Cubic TiGa7 from first principles

This crystal was built from TiAl7 (Fm-3m) by replacing Al by Ga.

r2SCAN: meta-GGA DFT (our DFT code), gave the structure
HSE06: hybrid DFT (our DFT code), relaxed for itself
PBEsol: plane-wave DFT (our DFT code), relaxed for itself
SevenNet-l3i5: machine-learned potential, relaxed for itself

Computing times, on virtual CPUs of a shared AMD EPYC server
Method | k-points | One run
r2SCAN (our DFT code) | 8×8×8 | 26 s on 1 CPU
r2SCAN (VASP) | 8×8×8 | not given
PBEsol (our DFT code) | 8×8×8 | 20 s on 1 CPU
r2SCAN+D3(BJ)-ATM (our DFT code) | 8×8×8 | 23 s on 1 CPU
OFR2 (VASP) | 8×8×8 | not given
HSEsol (our DFT code) | 7×7×7 | 33 s on 6 CPUs
HSE06 (our DFT code) | 7×7×7 | 25 s on 8 CPUs
SevenNet-l3i5 | n/a | 1 s on 1 CPU
One run is the wall time to compute the 8-atom cell from scratch, at fixed geometry with those k-points, plus any analysis of its bands, orbitals and charges, which differs between methods.

r2SCAN: This metal's shear constants change too much with the k-mesh or smearing to give. HSE06 tends to make a metal's bands too wide and its moments too large, so a GGA is often nearer to measurement. The density of states is a broadened average over interpolated bands, and can be 20% or more from the value at the Fermi level itself.

The crystal is cubic (Fm-3m). Its primitive cell in POSCAR format:
TiGa7
1.0
-2.8615 -2.8615 4.0468
-2.8615 2.8615 4.0468
-5.723 0 0
Ga Ti
7 1
Direct
0.5 0.5 0.5
0.5 0 0
0.5 0 0.5
0 0.5 0.5
0 0.5 0
0.5 0.5 0
0 0 0.5
0 0 0

Property | Method and value
Formation energy (eV/atom) | r2SCAN gives −0.040, HSE06 gives −0.066, PBEsol gives −0.126, SevenNet-l3i5 gives −0.127
Volume per atom (Å³) | r2SCAN gives 16.57, HSE06 gives 16.83, PBEsol gives 16.40, SevenNet-l3i5 gives 17.21
Bulk modulus (GPa) | r2SCAN gives 81, HSE06 gives 78, PBEsol gives 80, SevenNet-l3i5 gives 74
Density of states at E_F (states/eV per atom) | r2SCAN gives 0.50, HSE06 gives 0.48, PBEsol gives 0.53
Highest phonon at Γ (cm⁻¹) | HSE06 gives 208, PBEsol gives 210, SevenNet-l3i5 gives 191

It has no band gap in r2SCAN, and the states at the Fermi level are mainly Ga p and Ti d. It has none in HSEsol or HSE06 either.

At 0 K, PBEsol finds no imaginary vibration at the zone centre, though SevenNet-l3i5 finds a vibration that is very soft or unstable.